Relaxed structures from a DFT study of vanadium (V, which isn't a vacancy) on Si's site in Si3N4 (P63/m)

They can include metastable forms and reference structures, such as a clean host or a free molecule. Learned potentials proposed many of the starting structures, and made any amorphous part.

A periodic cell (N48Si35V, charge -3, net moment 2 μB), relaxed in HSE06:
84
Lattice="3.8028 -6.5866 5.8122 -7.6055 0 5.8122 -3.8028 -6.5866 -5.8122" pbc="T T T"
N -2.787 -8.732 -2.181
N -6.301 -6.41 -2.213
N -2.353 -4.564 -2.151
Si -3.972 -3.949 -2.088
N -1.074 -11.033 -1.058
Si -6.236 -5.454 -0.794
Si -3.579 -9.292 -0.732
N -5.152 -8.531 -0.727
N -9.029 -6.786 -0.738
N -1.445 -6.762 -0.735
Si -1.553 -5.042 -0.725
N -4.793 -4.489 -0.65
N -1.373 -2.017 -0.728
V -0.67 -10.424 0.733
N -7.592 -8.764 0.693
N -2.709 -8.815 0.722
N 0.039 -8.59 0.714
Si -6.002 -8.084 0.715
Si -8.98 -7.71 0.724
Si -1.348 -7.691 0.729
N -6.226 -6.372 0.72
N -2.388 -4.612 0.747
N -3.838 -2.293 0.746
Si -2.248 -1.627 0.726
Si -4.014 -3.992 0.765
Si -2.362 -11.944 1.973
Si -9.24 -5.029 2.133
Si -5.38 -11.663 2.172
N -3.829 -10.977 2.163
Si -3.576 -9.291 2.175
N -5.143 -8.516 2.166
N -9.011 -6.777 2.187
N -1.457 -6.771 2.2
Si -6.252 -5.44 2.181
Si 1.441 -5.428 2.244
Si -1.554 -5.052 2.203
N -4.813 -4.473 2.207
N -7.603 -4.386 2.203
N 0.037 -4.391 2.191
Si -7.398 -2.677 2.184
Si 0.226 -2.677 2.186
N -1.378 -2.021 2.185
N -1.003 -11.161 2.492
Si -7.771 -10.48 3.543
N -6.188 -11.177 3.603
N -2.779 -8.768 3.63
N -7.578 -8.748 3.581
Si -5.99 -8.091 3.634
Si 1.581 -8.081 3.639
Si -1.367 -7.758 3.631
Si -8.974 -7.727 3.631
N -2.422 -4.619 3.637
Si -3.999 -3.919 3.621
N -6.569 -2.179 3.635
N -3.798 -2.216 3.614
Si -2.216 -1.49 3.624
Si -5.16 -1.147 3.632
N 0.002 -8.801 3.68
N -6.196 -6.37 3.651
N 1.36 -6.395 3.659
Si -5.43 -11.62 5.122
N -3.797 -10.978 5.068
Si -3.585 -9.277 5.083
N -5.142 -8.52 5.081
N -1.444 -6.815 5.087
Si -6.187 -5.425 5.112
Si -1.586 -5.084 5.087
N -7.562 -4.387 5.118
N -4.802 -4.394 5.056
N -0.039 -4.394 5.074
Si -7.381 -2.67 5.087
Si 1.443 -5.345 5.275
N -6.227 -11.191 6.532
N -2.779 -8.777 6.542
Si -5.994 -8.071 6.546
Si -1.361 -7.767 6.537
N 1.248 -6.567 6.527
N -2.43 -4.626 6.526
Si -3.994 -3.897 6.495
N -6.579 -2.157 6.542
N -6.087 -6.329 6.561
N -4.794 -4.37 7.911
N -5.154 -8.531 8.003
N -1.441 -6.811 7.981

A periodic cell (N48Si35V, charge -3, net moment 4 μB), relaxed in HSE06:
84
Lattice="3.8028 -6.5866 5.8122 -7.6055 0 5.8122 -3.8028 -6.5866 -5.8122" pbc="T T T"
N -2.784 -8.743 -2.18
N -6.325 -6.449 -2.152
N -2.37 -4.558 -2.164
Si -4.005 -3.956 -2.134
N -1.154 -11.102 -1.07
Si -3.557 -9.303 -0.725
N -5.147 -8.56 -0.716
N -9.013 -6.793 -0.74
N -1.471 -6.753 -0.74
Si -6.22 -5.448 -0.747
Si -1.569 -5.036 -0.732
N -1.372 -1.981 -0.741
N -4.782 -4.481 -0.647
V -0.605 -10.403 0.724
N -7.59 -8.762 0.697
N -2.713 -8.816 0.724
N 0.076 -8.491 0.744
Si -5.994 -8.102 0.731
Si -8.978 -7.709 0.726
Si -1.343 -7.684 0.729
N -6.203 -6.386 0.738
N -2.381 -4.58 0.745
N -3.811 -2.242 0.742
Si -2.222 -1.562 0.719
Si -3.999 -3.953 0.755
Si -9.223 -5.033 2.14
Si -2.437 -12.046 2.159
Si -5.406 -11.658 2.177
N -3.834 -10.997 2.154
Si -3.562 -9.302 2.174
N -5.146 -8.546 2.179
N -9 -6.784 2.191
N -1.495 -6.764 2.204
Si -6.229 -5.44 2.187
Si 1.442 -5.41 2.204
Si -1.563 -5.05 2.196
N -7.582 -4.391 2.207
N -4.803 -4.45 2.197
N 0.031 -4.384 2.19
Si -7.381 -2.683 2.183
Si 0.228 -2.669 2.184
N -1.37 -1.987 2.183
N -1.104 -11.179 2.505
N -6.205 -11.183 3.614
Si -7.801 -10.487 3.6
N -7.587 -8.756 3.608
N -2.775 -8.776 3.627
Si -5.995 -8.106 3.65
Si 1.564 -8.13 3.6
Si -1.372 -7.757 3.622
Si -8.974 -7.727 3.64
N -6.178 -6.374 3.647
N 1.294 -6.436 3.592
N -2.417 -4.599 3.638
Si -4.001 -3.913 3.617
N -6.562 -2.18 3.636
N -3.795 -2.215 3.609
Si -2.208 -1.535 3.643
Si -5.16 -1.149 3.633
N -0.015 -8.813 3.674
Si -5.418 -11.627 5.118
N -3.781 -10.983 5.062
Si -3.577 -9.28 5.078
N -5.127 -8.526 5.082
N -1.439 -6.811 5.086
Si 1.365 -5.454 5.09
Si -6.183 -5.41 5.094
Si -1.601 -5.082 5.089
N -7.572 -4.38 5.107
N -4.806 -4.37 5.05
N -0.04 -4.411 5.085
Si -7.384 -2.661 5.084
N -6.177 -11.212 6.534
N -2.765 -8.787 6.538
Si -5.974 -8.038 6.54
Si -1.368 -7.761 6.535
N 1.319 -6.465 6.529
N -6.032 -6.293 6.539
N -2.441 -4.628 6.526
Si -4.003 -3.891 6.504
N -6.58 -2.156 6.54
N -4.794 -4.356 7.925
N -5.13 -8.532 7.993
N -1.427 -6.806 7.98

A periodic cell (N48Si35V, charge +1), relaxed in DD-RSH-CAM:
84
Lattice="3.8028 -6.5866 5.8122 -7.6055 0 5.8122 -3.8028 -6.5866 -5.8122" pbc="T T T"
N -2.781 -8.773 -2.177
N -6.201 -6.383 -2.171
N -2.422 -4.618 -2.168
N -1.036 -11.003 -0.785
Si -3.6 -9.263 -0.731
N -5.175 -8.55 -0.723
N -9.019 -6.797 -0.728
N -1.414 -6.795 -0.724
Si -6.217 -5.431 -0.718
Si -1.582 -5.066 -0.713
N -4.815 -4.41 -0.706
N -1.375 -1.968 -0.73
V -0.241 -10.518 0.726
N -7.602 -8.777 0.726
N -2.77 -8.791 0.727
N 0.016 -8.756 0.724
Si -6.014 -8.1 0.727
Si -8.987 -7.748 0.725
Si -1.411 -7.723 0.728
N -6.196 -6.376 0.73
N -2.42 -4.618 0.734
Si -4.003 -3.911 0.742
N -3.799 -2.196 0.725
Si -2.207 -1.528 0.727
Si -2.468 -12.044 2.191
Si -5.4 -11.663 2.164
N -3.812 -10.977 2.18
N -1.036 -11.006 2.237
Si -3.601 -9.261 2.183
N -5.176 -8.549 2.179
N -9.023 -6.797 2.181
N -1.411 -6.796 2.18
Si -6.213 -5.428 2.18
Si 1.386 -5.42 2.174
Si -9.17 -5.081 2.215
Si -1.585 -5.065 2.185
N -7.601 -4.389 2.179
N -4.816 -4.407 2.184
N 0.004 -4.391 2.182
Si -7.389 -2.673 2.18
Si 0.21 -2.675 2.178
N -1.373 -1.967 2.181
N -6.229 -11.207 3.622
Si -7.797 -10.48 3.581
N -7.601 -8.773 3.636
N -2.782 -8.772 3.631
N 0.003 -8.78 3.625
Si -6.008 -8.092 3.63
Si 1.597 -8.105 3.631
Si -8.994 -7.746 3.634
Si -1.384 -7.745 3.633
N -6.194 -6.372 3.632
N 1.409 -6.381 3.623
N -2.424 -4.618 3.632
Si -4.006 -3.909 3.631
N -6.589 -2.175 3.632
N -3.8 -2.195 3.632
Si -2.21 -1.524 3.635
Si -5.184 -1.163 3.629
Si -0.191 -10.486 3.683
Si -5.369 -11.669 5.05
N -3.798 -10.976 5.084
Si -3.588 -9.26 5.085
N -5.175 -8.554 5.082
N -1.402 -6.798 5.083
Si 1.336 -5.456 5.075
Si -6.217 -5.418 5.079
Si -1.598 -5.074 5.082
N -7.602 -4.389 5.086
N -4.817 -4.402 5.077
N -0.007 -4.391 5.087
Si -7.394 -2.672 5.086
N -6.213 -11.212 6.538
N -2.785 -8.763 6.538
Si -5.969 -8.071 6.536
Si -1.379 -7.748 6.537
N -6.18 -6.364 6.533
N 1.419 -6.38 6.538
N -2.429 -4.621 6.531
Si -4.008 -3.905 6.521
N -6.588 -2.175 6.539
N -5.176 -8.557 7.989
N -1.401 -6.797 7.989
N -4.816 -4.403 7.972

A periodic cell (N48Si35V, net moment 1 μB), relaxed in DD-RSH-CAM:
84
Lattice="3.8028 -6.5866 5.8122 -7.6055 0 5.8122 -3.8028 -6.5866 -5.8122" pbc="T T T"
N -2.779 -8.767 -2.178
N -6.211 -6.397 -2.161
N -2.409 -4.611 -2.175
N -1.06 -11.011 -0.842
Si -3.587 -9.272 -0.729
N -5.166 -8.556 -0.723
N -8.996 -6.81 -0.737
N -1.424 -6.785 -0.732
Si -6.21 -5.435 -0.716
Si -1.577 -5.059 -0.724
N -4.801 -4.423 -0.691
N -1.369 -1.963 -0.731
V -0.264 -10.496 0.726
N -7.592 -8.784 0.719
N -2.76 -8.792 0.727
N 0.007 -8.687 0.727
Si -6.005 -8.105 0.728
Si -8.976 -7.746 0.724
Si -1.398 -7.708 0.728
N -6.188 -6.382 0.735
N -2.405 -4.607 0.733
Si -3.993 -3.913 0.744
N -3.791 -2.196 0.728
Si -2.201 -1.514 0.725
Si -2.445 -12.035 2.203
Si -5.394 -11.667 2.172
N -3.811 -10.984 2.175
Si -3.589 -9.272 2.182
N -5.167 -8.553 2.178
N -8.998 -6.807 2.186
N -1.428 -6.785 2.189
Si -6.209 -5.43 2.183
Si 1.397 -5.421 2.169
Si -9.173 -5.084 2.185
Si -1.576 -5.06 2.186
N -7.587 -4.393 2.19
N -4.803 -4.416 2.185
N 0.013 -4.387 2.182
Si -7.391 -2.678 2.179
Si 0.218 -2.671 2.178
N -1.367 -1.965 2.18
N -1.06 -11.016 2.293
N -6.219 -11.215 3.624
Si -7.798 -10.497 3.586
N -7.592 -8.782 3.629
N -2.782 -8.769 3.633
N 0.002 -8.788 3.639
Si -6.003 -8.101 3.631
Si 1.592 -8.112 3.625
Si -8.98 -7.749 3.635
Si -1.381 -7.749 3.632
N -6.184 -6.377 3.635
N 1.39 -6.393 3.609
N -2.414 -4.613 3.635
Si -3.998 -3.913 3.629
N -6.582 -2.177 3.629
N -3.792 -2.204 3.624
Si -2.205 -1.527 3.637
Si -5.173 -1.168 3.627
Si -0.196 -10.503 3.68
Si -5.37 -11.675 5.075
N -3.785 -10.981 5.075
Si -3.588 -9.267 5.085
N -5.168 -8.551 5.083
N -1.405 -6.801 5.085
Si -6.208 -5.418 5.079
Si 1.359 -5.447 5.059
Si -1.59 -5.077 5.085
N -7.593 -4.386 5.088
N -4.808 -4.402 5.072
N -0.006 -4.397 5.084
Si -7.389 -2.669 5.083
N -6.17 -11.258 6.536
N -2.779 -8.77 6.538
Si -5.989 -8.076 6.534
Si -1.376 -7.752 6.536
N -6.159 -6.355 6.529
N 1.427 -6.371 6.537
N -2.424 -4.627 6.532
Si -4 -3.91 6.518
N -6.582 -2.172 6.537
N -5.17 -8.552 7.988
N -1.4 -6.803 7.986
N -4.807 -4.405 7.959

A periodic cell (N48Si35V, charge -1, net moment 2 μB), relaxed in DD-RSH-CAM:
84
Lattice="3.8028 -6.5866 5.8122 -7.6055 0 5.8122 -3.8028 -6.5866 -5.8122" pbc="T T T"
N -2.791 -8.756 -2.18
N -2.405 -4.595 -2.18
N -6.254 -6.416 -2.147
Si -4.024 -3.946 -2.138
N -1.109 -11.045 -0.907
Si -3.579 -9.285 -0.726
N -5.163 -8.559 -0.718
N -8.996 -6.811 -0.738
N -1.449 -6.769 -0.737
Si -6.215 -5.44 -0.716
Si -1.584 -5.048 -0.733
N -4.798 -4.444 -0.672
N -1.378 -1.957 -0.735
V -0.274 -10.452 0.728
N -7.594 -8.782 0.715
N -2.742 -8.803 0.727
N 0.031 -8.586 0.732
Si -6.005 -8.106 0.731
Si -8.977 -7.738 0.726
Si -1.382 -7.69 0.729
N -6.194 -6.385 0.743
N -2.401 -4.594 0.735
Si -3.994 -3.916 0.745
N -3.799 -2.199 0.73
Si -2.212 -1.506 0.724
Si -2.451 -12.037 2.215
Si -5.408 -11.665 2.176
N -3.83 -10.992 2.171
Si -3.583 -9.286 2.181
N -5.165 -8.554 2.179
N -8.992 -6.809 2.191
N -1.461 -6.772 2.195
Si -6.211 -5.432 2.189
Si 1.396 -5.415 2.17
Si -9.173 -5.077 2.172
Si -1.58 -5.053 2.189
N -7.577 -4.391 2.207
N -4.8 -4.424 2.186
N 0.009 -4.379 2.183
Si -7.392 -2.678 2.181
Si 0.212 -2.663 2.179
N -1.375 -1.96 2.181
N -1.104 -11.058 2.359
N -6.223 -11.212 3.627
Si -7.822 -10.517 3.596
N -7.598 -8.789 3.632
N -2.791 -8.764 3.632
N -0.014 -8.806 3.643
Si -6.008 -8.111 3.638
Si 1.571 -8.122 3.614
Si -1.386 -7.753 3.628
Si -8.982 -7.749 3.64
N -6.187 -6.381 3.64
N 1.339 -6.411 3.591
N -2.419 -4.604 3.638
Si -4.002 -3.912 3.626
N -6.582 -2.174 3.633
N -3.796 -2.208 3.62
Si -2.212 -1.53 3.644
Si -5.173 -1.164 3.628
Si 1.354 -5.449 5.044
Si -5.372 -11.668 5.088
N -3.776 -10.98 5.062
Si -3.59 -9.268 5.083
N -5.161 -8.54 5.086
N -1.421 -6.805 5.084
Si -6.208 -5.407 5.078
Si -1.6 -5.079 5.087
N -7.596 -4.377 5.089
N -4.812 -4.389 5.064
N -0.026 -4.404 5.083
Si -7.397 -2.66 5.084
N -6.124 -11.253 6.536
N -2.78 -8.774 6.538
Si -5.99 -8.047 6.535
Si -1.381 -7.753 6.535
N 1.395 -6.376 6.535
N -6.126 -6.322 6.524
N -2.438 -4.633 6.531
Si -4.007 -3.908 6.517
N -6.588 -2.162 6.538
N -4.812 -4.398 7.948
N -5.162 -8.541 7.987
N -1.413 -6.805 7.985

A periodic cell (N48Si35V, charge -2, net moment 3 μB), relaxed in DD-RSH-CAM:
84
Lattice="3.8028 -6.5866 5.8122 -7.6055 0 5.8122 -3.8028 -6.5866 -5.8122" pbc="T T T"
N -2.793 -8.747 -2.179
N -2.39 -4.582 -2.178
N -6.284 -6.439 -2.131
Si -4.018 -3.952 -2.138
N -1.165 -11.062 -1.011
Si -3.571 -9.294 -0.726
N -5.157 -8.562 -0.714
N -8.992 -6.814 -0.746
N -1.471 -6.761 -0.736
Si -6.199 -5.435 -0.721
Si -1.58 -5.044 -0.736
N -1.375 -1.949 -0.74
N -4.777 -4.451 -0.646
V -0.356 -10.5 0.723
N -7.59 -8.774 0.705
N -2.738 -8.813 0.729
N 0.034 -8.538 0.739
Si -6 -8.102 0.734
Si -8.974 -7.725 0.727
Si -1.368 -7.691 0.731
N -6.187 -6.382 0.744
N -2.385 -4.58 0.739
N -3.793 -2.195 0.737
Si -2.208 -1.499 0.721
Si -3.983 -3.915 0.755
Si -2.462 -12.043 2.235
Si -5.416 -11.666 2.178
N -3.842 -10.995 2.163
Si -3.579 -9.292 2.183
N -5.161 -8.552 2.182
N -8.984 -6.81 2.2
N -1.49 -6.764 2.199
Si -6.208 -5.433 2.19
Si 1.417 -5.408 2.174
Si -9.178 -5.071 2.161
Si -1.572 -5.05 2.192
N -7.567 -4.393 2.215
N -4.793 -4.427 2.19
N 0.018 -4.376 2.186
Si -7.394 -2.683 2.18
Si 0.219 -2.66 2.18
N -1.369 -1.955 2.181
N -1.143 -11.093 2.458
N -6.217 -11.211 3.626
Si -7.818 -10.512 3.599
N -7.593 -8.782 3.621
N -2.791 -8.761 3.633
Si -6.006 -8.109 3.648
Si 1.562 -8.132 3.598
Si -1.384 -7.755 3.622
Si -8.976 -7.747 3.647
N -6.179 -6.377 3.643
N 1.307 -6.431 3.572
N -2.415 -4.6 3.638
Si -3.998 -3.913 3.623
N -6.576 -2.176 3.629
N -3.794 -2.215 3.611
Si -2.211 -1.538 3.649
Si -5.167 -1.165 3.628
N -0.019 -8.809 3.664
Si 1.34 -5.456 5.021
Si -5.373 -11.661 5.098
N -3.764 -10.982 5.054
Si -3.59 -9.272 5.082
N -5.15 -8.532 5.089
N -1.43 -6.807 5.084
Si -6.201 -5.406 5.083
Si -1.608 -5.082 5.089
N -7.589 -4.374 5.095
N -4.81 -4.381 5.054
N -0.041 -4.409 5.085
Si -7.394 -2.656 5.08
N -6.102 -11.275 6.535
N -2.775 -8.779 6.538
Si -6.01 -8.049 6.535
Si -1.38 -7.756 6.534
N 1.388 -6.37 6.533
N -6.093 -6.308 6.525
N -2.441 -4.634 6.53
Si -4.005 -3.9 6.505
N -6.587 -2.154 6.536
N -4.801 -4.383 7.925
N -5.151 -8.537 7.983
N -1.419 -6.808 7.982

A periodic cell (N48Si35V, charge -3, net moment 2 μB), relaxed in DD-RSH-CAM:
84
Lattice="3.8028 -6.5866 5.8122 -7.6055 0 5.8122 -3.8028 -6.5866 -5.8122" pbc="T T T"
N -2.791 -8.733 -2.181
N -6.286 -6.405 -2.203
N -2.357 -4.574 -2.15
Si -3.971 -3.943 -2.081
N -1.077 -11.033 -1.07
Si -6.23 -5.448 -0.787
Si -3.584 -9.286 -0.73
N -5.159 -8.531 -0.725
N -9.019 -6.797 -0.742
N -1.438 -6.764 -0.739
Si -1.553 -5.046 -0.724
N -1.379 -2.018 -0.728
N -4.789 -4.482 -0.646
V -0.654 -10.444 0.726
N -7.592 -8.767 0.695
N -2.72 -8.799 0.724
N 0.032 -8.582 0.726
Si -6.005 -8.082 0.716
Si -8.982 -7.719 0.722
Si -1.352 -7.683 0.73
N -6.221 -6.371 0.726
N -2.386 -4.614 0.749
N -3.836 -2.29 0.749
Si -2.248 -1.622 0.728
Si -4.009 -3.987 0.765
Si -2.36 -11.936 1.971
Si -9.231 -5.041 2.138
Si -5.375 -11.667 2.17
N -3.83 -10.973 2.163
Si -3.583 -9.286 2.174
N -5.152 -8.518 2.168
N -9.005 -6.787 2.185
N -1.454 -6.774 2.205
Si -6.244 -5.432 2.182
Si 1.439 -5.425 2.236
Si -1.552 -5.057 2.203
N -4.806 -4.466 2.208
N -7.6 -4.386 2.203
N 0.036 -4.389 2.19
Si -7.405 -2.675 2.184
Si 0.219 -2.676 2.186
N -1.382 -2.022 2.187
N -1.021 -11.129 2.505
Si -7.769 -10.488 3.536
N -6.188 -11.189 3.599
N -7.58 -8.755 3.583
N -2.789 -8.76 3.629
Si -5.998 -8.09 3.634
Si 1.578 -8.076 3.64
Si -1.371 -7.758 3.638
Si -8.976 -7.734 3.63
N -6.192 -6.368 3.648
N -2.418 -4.62 3.637
Si -3.993 -3.917 3.622
N -6.577 -2.179 3.636
N -3.796 -2.214 3.616
Si -2.216 -1.486 3.625
Si -5.165 -1.155 3.629
N 0.002 -8.795 3.685
N 1.365 -6.391 3.65
Si -5.419 -11.634 5.115
N -3.794 -10.976 5.066
Si -3.594 -9.273 5.081
N -5.156 -8.524 5.082
N -1.44 -6.817 5.093
Si -6.184 -5.418 5.105
Si -1.579 -5.086 5.086
N -7.564 -4.386 5.113
N -4.796 -4.393 5.055
N -0.038 -4.388 5.072
Si -7.389 -2.67 5.088
Si 1.442 -5.341 5.275
N -6.203 -11.219 6.53
N -2.788 -8.777 6.541
Si -6.003 -8.064 6.547
Si -1.367 -7.774 6.539
N 1.261 -6.564 6.528
N -2.425 -4.632 6.523
Si -3.987 -3.9 6.495
N -6.583 -2.161 6.541
N -6.094 -6.324 6.552
N -4.791 -4.374 7.905
N -5.163 -8.533 8.002
N -1.434 -6.815 7.98

A periodic cell (N48Si35V, charge -3, net moment 2 μB), relaxed in DD-RSH-CAM:
84
Lattice="3.8028 -6.5866 5.8122 -7.6055 0 5.8122 -3.8028 -6.5866 -5.8122" pbc="T T T"
N -2.804 -8.725 -2.178
N -6.296 -6.424 -2.177
N -2.362 -4.582 -2.163
Si -3.982 -3.945 -2.106
N -1.155 -11.042 -1.087
Si -6.196 -5.437 -0.763
Si -3.586 -9.276 -0.721
N -5.178 -8.552 -0.729
N -8.999 -6.804 -0.747
N -1.44 -6.766 -0.735
Si -1.561 -5.053 -0.726
N -1.377 -1.985 -0.735
N -4.76 -4.477 -0.633
V -0.47 -10.585 0.727
N -7.596 -8.769 0.694
N -2.803 -8.717 0.724
N 0.021 -8.588 0.739
Si -6.007 -8.091 0.723
Si -8.978 -7.717 0.725
Si -1.361 -7.711 0.732
N -6.202 -6.375 0.729
N -2.374 -4.596 0.749
N -3.813 -2.244 0.748
Si -2.228 -1.56 0.723
Si -3.983 -3.955 0.767
Si -2.429 -11.982 2.125
Si -5.404 -11.662 2.171
N -3.851 -10.974 2.157
Si -3.588 -9.275 2.169
N -5.176 -8.541 2.178
N -8.987 -6.798 2.195
N -1.457 -6.771 2.203
Si -6.214 -5.436 2.186
Si 1.435 -5.417 2.206
Si -9.177 -5.053 2.155
Si -1.554 -5.061 2.2
N -4.79 -4.452 2.2
N -7.561 -4.385 2.224
N 0.033 -4.381 2.192
Si -7.399 -2.674 2.183
Si 0.217 -2.666 2.187
N -1.38 -1.994 2.182
N -1.12 -11.097 2.538
N -6.203 -11.204 3.614
Si -7.792 -10.497 3.568
N -7.591 -8.768 3.598
N -2.8 -8.742 3.626
Si -6.009 -8.105 3.644
Si 1.567 -8.104 3.618
Si -1.373 -7.757 3.627
Si -8.977 -7.741 3.642
N -6.18 -6.375 3.646
N 1.324 -6.412 3.615
N -2.42 -4.616 3.636
Si -3.994 -3.919 3.622
N -6.579 -2.169 3.635
N -3.802 -2.218 3.608
Si -2.223 -1.514 3.632
Si -5.167 -1.157 3.627
N -0.005 -8.802 3.69
N -3.755 -10.973 5.04
Si -5.37 -11.642 5.1
Si -3.592 -9.265 5.076
N -5.158 -8.535 5.087
N -1.428 -6.811 5.089
Si -6.193 -5.419 5.098
Si 1.371 -5.394 5.122
Si -1.599 -5.083 5.088
N -7.572 -4.38 5.109
N -4.806 -4.388 5.051
N -0.055 -4.389 5.078
Si -7.392 -2.663 5.085
N -6.078 -11.232 6.533
N -2.783 -8.773 6.539
Si -6.032 -8.076 6.543
Si -1.373 -7.766 6.535
N 1.346 -6.46 6.529
N -6.095 -6.325 6.541
N -2.443 -4.636 6.522
Si -4 -3.897 6.494
N -6.59 -2.15 6.54
N -4.79 -4.379 7.905
N -5.157 -8.536 7.995
N -1.423 -6.81 7.978
